Relaxed structures: V3Ni4Si4

One point defect at a time was put into V3Ni4Si4: V vacancy (6-fold site); Ni vacancy. The perfect cell has 33 atoms. Its lattice was held, and the atoms relaxed.

A neutral V vacancy (6-fold site) in V3Ni4Si4 (Immm), 33-atom cell, spin-polarized, relaxed in PBEsol:
{"group": "C2/m", "cell": {"a": 7.213, "b": 11.747, "c": 9.539, "beta": 100.94}, "sites": [["Ni", "8j", 0.0358, 0.1778, 0.2356], ["Ni", "8j", 0.1335, 0.3233, 0.434], ["Ni", "8j", 0.1958, 0.3197, 0.8998], ["Si", "4g", 0, 0.206, 0], ["Si", "4i", 0.0384, 0, 0.7407], ["Si", "4i", 0.1429, 0.5, 0.9386], ["Si", "4i", 0.2041, 0.5, 0.399], ["Si", "8j", 0.1659, 0.2838, 0.6666], ["V", "4h", 0, 0.1131, 0.5], ["V", "4i", 0.1659, 0.5, 0.664], ["V", "8j", 0.1606, 0.3864, 0.1675]]}

A neutral Ni vacancy in V3Ni4Si4 (Immm), 33-atom cell, relaxed in PBEsol:
32
Lattice="-1.802 -3.1239 -5.8733 1.802 3.1239 -5.8733 7.2078 -6.2478 0" pbc="T T T"
V 3.627 -3.11 -10.42
Ni 5.448 -5.018 -9.739
Ni 1.817 -1.322 -9.593
Si 0.01 -0.052 -9.194
Si 5.302 -3.269 -8.368
Si 1.933 -3.308 -8.346
Ni 7.206 -4.383 -7.961
Ni 0.044 -1.938 -7.945
Ni 3.618 -1.941 -7.934
V 5.375 -6.161 -7.229
V 1.786 -0.006 -7.185
Si 3.613 -4.854 -6.039
Si 3.618 -7.399 -5.918
Si 7.203 -5.006 -5.855
Si -0.041 -1.214 -5.878
Si 3.634 -1.203 -5.892
V 1.791 -3.09 -5.848
V 5.438 -3.077 -5.84
Si 3.601 1.249 -5.846
V 5.369 -6.217 -4.534
V 1.814 -0.013 -4.546
Ni 3.629 -4.411 -3.814
Ni 7.158 -4.341 -3.774
Ni -0.002 -1.906 -3.798
Ni 3.565 -1.923 -3.846
Si 1.8 -3.172 -3.3
Si 5.4 -2.97 -3.237
Si 7.195 -6.24 -2.563
Ni 5.346 -5.01 -2.109
Ni 1.793 -1.268 -2.078
V 3.65 -3.033 -1.346
V 7.19 -6.241 -0.015
